Relaxed structures: Ti2Pd3Si2

The amount of Ge in Ti2Pd3Si2 was varied, by putting it in place of one Si atom (11-fold site) in cells of 28 and 14 atoms. In each cell the atoms and the lattice relaxed.

Ge substituting for Si (11-fold site) in Ti2Pd3Si2 (R3m), 12.5% Ge, relaxed in PBEsol (VASP):
28
Lattice="4.1901 -7.2586 0.0009 4.1901 7.2586 -0.0009 0 4.8382 7.1092" pbc="T T T"
Si 6.283 3.624 0.073
Pd 6.283 -1.214 0.784
Pd 4.199 -4.849 0.963
Pd 2.093 -1.201 0.961
Pd 4.177 2.41 0.963
Ti 4.194 -2.42 1.873
Ti 6.283 1.199 1.871
Ti 4.182 4.839 1.872
Ti 2.093 1.205 2.001
Ge 6.283 -1.214 3.385
Si 4.205 -4.853 3.483
Si 2.093 -1.193 3.481
Si 4.17 2.406 3.482
Pd 4.148 -2.446 4.325
Pd 6.283 1.249 4.323
Pd 4.228 4.813 4.324
Pd 2.093 1.206 4.479
Ti 6.283 3.624 5.12
Ti 4.246 -0.037 5.154
Ti 2.093 3.693 5.153
Ti 4.13 7.221 5.153
Pd 4.115 2.374 6.439
Pd 6.283 6.125 6.436
Pd 4.26 9.633 6.438
Pd 2.093 6.045 6.61
Si 4.18 -2.429 6.972
Si 6.283 1.215 6.971
Si 4.196 4.83 6.971

Ge substituting for Si (11-fold site) in Ti2Pd3Si2 (R3m), 25% Ge, relaxed in PBEsol (VASP):
14
Lattice="-2.0969 3.6319 0 2.0969 3.6319 0 0 -2.4212 -14.2656" pbc="T T T"
Pd 0 0 -13.31
Ti 0 2.421 -12.335
Si 0 0 -10.784
Pd 0 2.421 -9.89
Ti 0 4.842 -9.113
Pd 0 0 -7.754
Si 0 2.421 -7.242
Pd 0 4.842 -6.27
Ti 0 0 -5.223
Ge 0 4.842 -3.694
Pd 0 0 -2.717
Ti 0 2.421 -1.943
Pd 0 4.842 -0.579
Si 0 0 -0.09
